Computed properties of Rb3Tl3Cl2Br4 (Cm)

This crystal was modelled from Cs3ClBr2 (P-3m1) by replacing Cs by Rb, then replacing Rb by Tl, then replacing 50% of the Tl by Rb in an ordered pattern.

Our DFT code relaxed the cell in HSE06, with our DFT code's soft PAW datasets, plane waves to 420 eV, Gaussian smearing of 0.02 eV. That geometry also served for r2SCAN+SOC (our DFT code). A copy was also relaxed with r2SCAN (our DFT code).

Computing times, on virtual CPUs of a shared Intel Xeon server
Method | k-points | One run
HSE06 (our DFT code) | 5×5×5 | 2.9 min on 8 CPUs
HSE06 (VASP) | 3×3×3 | not given
r2SCAN (our DFT code) | 5×5×5 | 3.5 min on 2 CPUs
MS1 (VASP) | 5×5×5 | not given
r2SCAN+SOC (our DFT code) | 5×5×5 | 4.2 min on 4 CPUs
DD-PBE0 (our DFT code) | 3×3×3 | 3 min on 2 CPUs
One run is the wall time to compute the 12-atom cell from scratch, at fixed geometry with those k-points, plus any analysis of its bands, orbitals and charges, which differs between methods. One run of DD-PBE0 (our DFT code) leaves out the run for its permittivity. Semilocal runs correct the energies, forces and stresses of HSE06 (VASP) for a coarse k-mesh, and a single run's time leaves them out.

The formation energy's elemental references include the Br2 molecule.

data_Rb3Tl3Cl2Br4
_symmetry_space_group_name_H-M 'Cm'
_symmetry_Int_Tables_number 8
_cell_length_a 24.851
_cell_length_b 4.785
_cell_length_c 8.285
_cell_angle_alpha 90
_cell_angle_beta 109.41
_cell_angle_gamma 90
loop_
_atom_site_label
_atom_site_fract_x
_atom_site_fract_y
_atom_site_fract_z
Cl1 0.2489 0 0.2467
Cl2 0.7508 0 0.7532
Br1 0.4118 0 0.7348
Br2 0.9166 0 0.2605
Br3 0.5851 0 0.2493
Br4 0.0867 0 0.7555
Rb1 0.9988 0 0.9962
Tl1 0.5017 0 0.5016
Rb2 0.1733 0 0.5062
Tl2 0.6698 0 0.0055
Tl3 0.8288 0 0.4924
Rb3 0.3276 0 0.9981

At 0 K, PBEsol in our DFT code finds no imaginary vibration at the zone centre.

Property | HSE06 | r2SCAN | r2SCAN+SOC
Band gap (eV) | 4.07 | 3.54 | 3.22
Formation energy (eV/atom) | −1.495 | −1.614 | n/a
Volume per atom (Å³) | 38.72 | 37.63 | n/a
Harmonic-mean electron mass (m_e) | n/a | 0.814 | n/a

In HSE06 the gap is nearly direct in this ordered cell; the conduction edge is mainly Tl p. The hybrid DD-PBE0 in our DFT code disagrees on the band gap, giving 5.14 eV.